Relaxed structures: Hf2PtGa2

Films of Hf2PtGa2 were cut with (001) or (100) faces. Each has the bulk's composition, and bare surfaces. Indices refer to the conventional cell of the ordered crystal (C2/m). The in-plane lattice was held at the bulk's, and all atoms relaxed.

Hf2PtGa2 (C2/m), relaxed in PBEsol:
{"group": "C2/m", "cell": {"a": 9.991, "b": 4.074, "c": 9.564, "beta": 115.62}, "sites": [["Ga", "4i", 0.0417, 0.5, 0.3915], ["Ga", "4i", 0.1376, 0.5, 0.0537], ["Hf", "4i", 0.0034, 0, 0.18], ["Hf", "4i", 0.1801, 0, 0.6103], ["Pt", "4i", 0.2161, 0.5, 0.8294]]}

The (001) surface of Hf2PtGa2 (C2/m), 8.6 Å film, relaxed in r2SCAN:
10
Lattice="4.092 0 0 -2.046 5.0178 0 0 0 19.755" pbc="T T F"
Ga 2.046 2.937 6.329
Hf 0 0.763 6.612
Pt 2.046 1.221 8.275
Hf 0 3.47 8.291
Ga 0 0.363 9.513
Ga 2.046 2.928 10.242
Pt 0 2.07 11.48
Hf 0 4.838 11.464
Hf 2.046 2.528 13.143
Ga 0 0.354 13.426

The (001) surface of Hf2PtGa2 (C2/m), 8.6 Å film, relaxed in PBEsol:
10
Lattice="4.0744 0 0 -2.0372 4.9955 0 0 0 19.755" pbc="T T F"
Ga 2.037 2.932 6.347
Hf 0 0.747 6.643
Pt 2.037 1.229 8.287
Hf 0 3.458 8.307
Ga 0 0.355 9.51
Ga 2.037 2.921 10.245
Hf 0 4.813 11.448
Pt 0 2.047 11.468
Hf 2.037 2.529 13.112
Ga 0 0.344 13.408

The (100) surface of Hf2PtGa2 (C2/m), 9.0 Å film, relaxed in r2SCAN:
20
Lattice="9.6445 0 0 0 4.092 0 0 0 21.4" pbc="T T F"
Pt 9.314 0 6.662
Hf 7.472 2.046 6.943
Ga 2.194 0 7.15
Ga 5.741 0 7.871
Hf 0.537 2.046 8.531
Hf 3.84 2.046 8.497
Ga 8.225 0 8.921
Ga 2.216 0 9.724
Hf 6.714 2.046 10.011
Pt 4.734 0 10.272
Pt 1.8 2.046 11.128
Hf 9.464 0 11.389
Ga 4.318 2.046 11.676
Ga 7.953 2.046 12.479
Hf 2.694 0 12.903
Hf 5.997 0 12.869
Ga 0.792 2.046 13.529
Ga 4.34 2.046 14.25
Hf 8.706 0 14.457
Pt 6.864 2.046 14.738

The (100) surface of Hf2PtGa2 (C2/m), 9.0 Å film, relaxed in PBEsol:
20
Lattice="9.564 0 0 0 4.0744 0 0 0 21.4" pbc="T T F"
Pt 9.243 0 6.677
Hf 7.416 2.037 6.972
Ga 2.194 0 7.138
Ga 5.674 0 7.875
Hf 0.517 2.037 8.544
Hf 3.803 2.037 8.531
Ga 8.155 0 8.938
Ga 2.177 0 9.71
Hf 6.657 2.037 10.015
Pt 4.682 0 10.278
Pt 1.797 2.037 11.122
Hf 9.387 0 11.385
Ga 4.302 2.037 11.69
Ga 7.888 2.037 12.462
Hf 2.676 0 12.869
Hf 5.962 0 12.856
Ga 0.805 2.037 13.525
Ga 4.285 2.037 14.262
Hf 8.627 0 14.428
Pt 6.8 2.037 14.723
